Relaxed structures: FeNbS4

In FeNbS4, the spins of the Fe atoms were started parallel, alternating in sign from one plane of Fe to the next, or absent. The atoms, the lattice and the sizes of the moments relaxed in each state.

FeNbS4 (P-6m2), spins ferromagnetic, relaxed in PBE+D3(BJ) (GPAW):
{"group": "P-6m2", "cell": {"a": 3.232, "c": 11.389}, "sites": [["Fe", "1e", "2/3", "1/3", 0], ["Nb", "1d", "1/3", "2/3", 0.5], ["S", "2h", "1/3", "2/3", 0.1164], ["S", "2i", "2/3", "1/3", 0.3605]]}

FeNbS4 (P-6m2), spins alternating (0001) planes, relaxed in PBE+D3(BJ) (GPAW):
{"group": "P-6m2", "cell": {"a": 3.232, "c": 22.777}, "sites": [["Fe", "1a", 0, 0, 0], ["Fe", "1b", 0, 0, 0.5], ["Nb", "2h", "1/3", "2/3", 0.2499], ["S", "2g", 0, 0, 0.1802], ["S", "2g", 0, 0, 0.3197], ["S", "2h", "1/3", "2/3", 0.0582], ["S", "2h", "1/3", "2/3", 0.4418]]}

FeNbS4 (started in P-6m2), spins alternating (10-10) planes, relaxed in PBE+D3(BJ) (GPAW):
{"group": "Pmm2", "cell": {"a": 3.244, "b": 11.305, "c": 5.617}, "sites": [["Fe", "1a", 0, 0, 0.3323], ["Fe", "1c", 0.5, 0, 0.8325], ["Nb", "1b", 0, 0.5, 0.6672], ["Nb", "1d", 0.5, 0.5, 0.1672], ["S", "2g", 0, 0.1157, 0.6665], ["S", "2g", 0, 0.3599, 0.3337], ["S", "2h", 0.5, 0.1157, 0.1666], ["S", "2h", 0.5, 0.3599, 0.8337]]}

FeNbS4 (P-6m2), no spin, relaxed in PBE+D3(BJ) (GPAW):
{"group": "P-6m2", "cell": {"a": 3.223, "c": 11.286}, "sites": [["Fe", "1e", "2/3", "1/3", 0], ["Nb", "1d", "1/3", "2/3", 0.5], ["S", "2h", "1/3", "2/3", 0.1153], ["S", "2i", "2/3", "1/3", 0.3589]]}
